Relaxed structures: Nb2GaC

The amount of Au in Nb2GaC was varied, by putting it in place of one Nb atom in cells of 32 and 8 atoms. In each cell the atoms and the lattice relaxed.

Nb2GaC (P63/mmc), relaxed in vdW-DF3-opt1 (Quantum ESPRESSO):
{"group": "P6_3/mmc", "cell": {"a": 3.134, "c": 13.447}, "sites": [["C", "2a", 0, 0, 0], ["Ga", "2c", "1/3", "2/3", 0.25], ["Nb", "4f", "1/3", "2/3", 0.5902]]}

Nb2GaC (P63/mmc), relaxed in rSCAN (VASP):
{"group": "P6_3/mmc", "cell": {"a": 3.137, "c": 13.522}, "sites": [["C", "2a", 0, 0, 0], ["Ga", "2c", "1/3", "2/3", 0.25], ["Nb", "4f", "1/3", "2/3", 0.5899]]}

Nb2GaC (P63/mmc), relaxed in HSE12s (our DFT code):
{"group": "P6_3/mmc", "cell": {"a": 3.116, "c": 13.555}, "sites": [["C", "2a", 0, 0, 0], ["Ga", "2c", "1/3", "2/3", 0.25], ["Nb", "4f", "1/3", "2/3", 0.589]]}

Au substituting for Nb in Nb2GaC (P63/mmc), 6.25% Au, relaxed in r2SCAN (our DFT code):
{"group": "P3m1", "cell": {"a": 6.26, "c": 13.73}, "sites": [["Au", "1a", 0, 0, 0.639], ["C", "1b", "1/3", "2/3", 0.0003], ["C", "1b", "1/3", "2/3", 0.497], ["C", "3d", 0.334, 0.167, 0.0005], ["C", "3d", 0.3395, 0.1698, 0.495], ["Ga", "1a", 0, 0, 0.248], ["Ga", "1c", "2/3", "1/3", 0.7489], ["Ga", "3d", 0.0089, 0.5045, 0.2478], ["Ga", "3d", 0.1829, 0.3659, 0.7529], ["Nb", "1a", 0, 0, 0.9121], ["Nb", "1c", "2/3", "1/3", 0.0912], ["Nb", "1c", "2/3", "1/3", 0.3999], ["Nb", "3d", 0.1651, 0.3303, 0.4085], ["Nb", "3d", 0.1663, 0.3327, 0.0892], ["Nb", "3d", 0.501, 0.0019, 0.9114], ["Nb", "3d", 0.5031, 0.0062, 0.5825]]}

Au substituting for Nb in Nb2GaC (P63/mmc), 6.25% Au, relaxed in PBEsol (our DFT code):
{"group": "P3m1", "cell": {"a": 6.213, "c": 13.644}, "sites": [["Au", "1a", 0, 0, 0.6318], ["C", "1b", "1/3", "2/3", 0.0003], ["C", "1b", "1/3", "2/3", 0.4972], ["C", "3d", 0.3341, 0.1671, 0.0004], ["C", "3d", 0.3376, 0.1688, 0.496], ["Ga", "1a", 0, 0, 0.2481], ["Ga", "1c", "2/3", "1/3", 0.749], ["Ga", "3d", 0.0066, 0.5033, 0.248], ["Ga", "3d", 0.18, 0.36, 0.7527], ["Nb", "1a", 0, 0, 0.9124], ["Nb", "1c", "2/3", "1/3", 0.0904], ["Nb", "1c", "2/3", "1/3", 0.4017], ["Nb", "3d", 0.1654, 0.3308, 0.4087], ["Nb", "3d", 0.1664, 0.3328, 0.0891], ["Nb", "3d", 0.5007, 0.0014, 0.9112], ["Nb", "3d", 0.5025, 0.005, 0.5835]]}

Au substituting for Nb in Nb2GaC (P63/mmc), 6.25% Au, relaxed in vdW-DF3-opt1 (Quantum ESPRESSO):
{"group": "P3m1", "cell": {"a": 6.244, "c": 13.63}, "sites": [["Au", "1a", 0, 0, 0.6336], ["C", "1b", "1/3", "2/3", 0.0003], ["C", "1b", "1/3", "2/3", 0.4971], ["C", "3d", 0.3341, 0.1671, 0.0005], ["C", "3d", 0.3378, 0.1689, 0.4957], ["Ga", "1a", 0, 0, 0.2481], ["Ga", "1c", "2/3", "1/3", 0.749], ["Ga", "3d", 0.0072, 0.5036, 0.2479], ["Ga", "3d", 0.1811, 0.3621, 0.7529], ["Nb", "1a", 0, 0, 0.9121], ["Nb", "1c", "2/3", "1/3", 0.0909], ["Nb", "1c", "2/3", "1/3", 0.4008], ["Nb", "3d", 0.1653, 0.3306, 0.4083], ["Nb", "3d", 0.1664, 0.3327, 0.0895], ["Nb", "3d", 0.5008, 0.0016, 0.911], ["Nb", "3d", 0.5027, 0.0054, 0.5836]]}

Au substituting for Nb in Nb2GaC (P63/mmc), 6.25% Au, relaxed in HSE06 (our DFT code):
{"group": "P3m1", "cell": {"a": 6.224, "c": 13.743}, "sites": [["Au", "1a", 0, 0, 0.6344], ["C", "1b", "1/3", "2/3", 0.0003], ["C", "1b", "1/3", "2/3", 0.497], ["C", "3d", 0.3343, 0.1672, 0.0006], ["C", "3d", 0.3398, 0.1699, 0.4954], ["Ga", "1a", 0, 0, 0.2479], ["Ga", "1c", "2/3", "1/3", 0.749], ["Ga", "3d", 0.0079, 0.504, 0.2477], ["Ga", "3d", 0.1803, 0.3607, 0.7533], ["Nb", "1a", 0, 0, 0.9137], ["Nb", "1c", "2/3", "1/3", 0.0901], ["Nb", "1c", "2/3", "1/3", 0.4007], ["Nb", "3d", 0.1654, 0.3308, 0.4092], ["Nb", "3d", 0.1663, 0.3326, 0.0885], ["Nb", "3d", 0.5009, 0.0019, 0.9123], ["Nb", "3d", 0.5028, 0.0056, 0.582]]}

Au substituting for Nb in Nb2GaC (P63/mmc), 6.25% Au, relaxed in HSE12s (our DFT code):
{"group": "P3m1", "cell": {"a": 6.214, "c": 13.75}, "sites": [["Au", "1a", 0, 0, 0.6349], ["C", "1b", "1/3", "2/3", 0.0004], ["C", "1b", "1/3", "2/3", 0.497], ["C", "3d", 0.3342, 0.1671, 0.0007], ["C", "3d", 0.3401, 0.1701, 0.4951], ["Ga", "1a", 0, 0, 0.248], ["Ga", "1c", "2/3", "1/3", 0.7489], ["Ga", "3d", 0.0078, 0.5039, 0.2477], ["Ga", "3d", 0.1805, 0.3609, 0.7533], ["Nb", "1a", 0, 0, 0.9138], ["Nb", "1c", "2/3", "1/3", 0.09], ["Nb", "1c", "2/3", "1/3", 0.4007], ["Nb", "3d", 0.1653, 0.3306, 0.4094], ["Nb", "3d", 0.1664, 0.3327, 0.0883], ["Nb", "3d", 0.5009, 0.0019, 0.9126], ["Nb", "3d", 0.5029, 0.0058, 0.5816]]}

Au substituting for Nb in Nb2GaC (P63/mmc), 25% Au, relaxed in r2SCAN (our DFT code):
8
Lattice="3.2148 0 0 -1.6074 2.7841 0 0 0 13.1854" pbc="T T T"
Nb 1.607 0.928 1.152
Ga 0 1.856 3.284
Nb 1.607 0.928 5.471
C 0 0 6.402
Au 0 1.856 8.042
Ga 1.607 0.928 9.857
Nb 0 1.856 11.971
C 0 0 13.155

Au substituting for Nb in Nb2GaC (P63/mmc), 25% Au, relaxed in PBEsol (our DFT code):
8
Lattice="3.1868 0 0 -1.5934 2.7598 0 0 0 13.1018" pbc="T T T"
Nb 1.593 0.92 1.147
Ga 0 1.84 3.27
Nb 1.593 0.92 5.442
C 0 0 6.4
Au 0 1.84 7.947
Ga 1.593 0.92 9.789
Nb 0 1.84 11.891
C 0 0 13.071

Au substituting for Nb in Nb2GaC (P63/mmc), 25% Au, relaxed in LDA (Quantum ESPRESSO):
8
Lattice="3.1733 0 0 -1.5867 2.7482 0 0 0 12.9223" pbc="T T T"
Nb 1.587 0.916 1.137
Ga 0 1.832 3.23
Nb 1.587 0.916 5.368
C 0 0 6.325
Au 0 1.832 7.837
Ga 1.587 0.916 9.646
Nb 0 1.832 11.718
C 0 0 12.89

Au substituting for Nb in Nb2GaC (P63/mmc), 25% Au, relaxed in vdW-DF3-opt1 (Quantum ESPRESSO):
8
Lattice="3.2065 0 0 -1.6032 2.7769 0 0 0 13.0895" pbc="T T T"
Nb 1.603 0.926 1.152
Ga 0 1.851 3.262
Nb 1.603 0.926 5.426
C 0 0 6.37
Au 0 1.851 7.958
Ga 1.603 0.926 9.79
Nb 0 1.851 11.882
C 0 0 13.063

Au substituting for Nb in Nb2GaC (P63/mmc), 25% Au, relaxed in rSCAN (VASP):
8
Lattice="3.2066 0 0 -1.6033 2.777 0 0 0 13.2109" pbc="T T T"
Nb 1.603 0.926 1.154
Ga 0 1.851 3.287
Nb 1.603 0.926 5.477
C 0 0 6.406
Au 0 1.851 8.055
Ga 1.603 0.926 9.888
Nb 0 1.851 11.998
C 0 0 13.183

Au substituting for Nb in Nb2GaC (P63/mmc), 25% Au, relaxed in HSE06 (our DFT code):
8
Lattice="3.1898 0 0 -1.5949 2.7624 0 0 0 13.2643" pbc="T T T"
Nb 1.595 0.921 1.148
Ga 0 1.842 3.301
Nb 1.595 0.921 5.51
C 0 0 6.436
Au 0 1.842 8.065
Ga 1.595 0.921 9.933
Nb 0 1.842 12.06
C 0 0 13.237

Au substituting for Nb in Nb2GaC (P63/mmc), 25% Au, relaxed in HSE12s (our DFT code):
8
Lattice="3.1821 0 0 -1.591 2.7558 0 0 0 13.3108" pbc="T T T"
Nb 1.591 0.919 1.149
Ga 0 1.837 3.31
Nb 1.591 0.919 5.529
C 0 0 6.446
Au 0 1.837 8.096
Ga 1.591 0.919 9.974
Nb 0 1.837 12.109
C 0 0 13.286
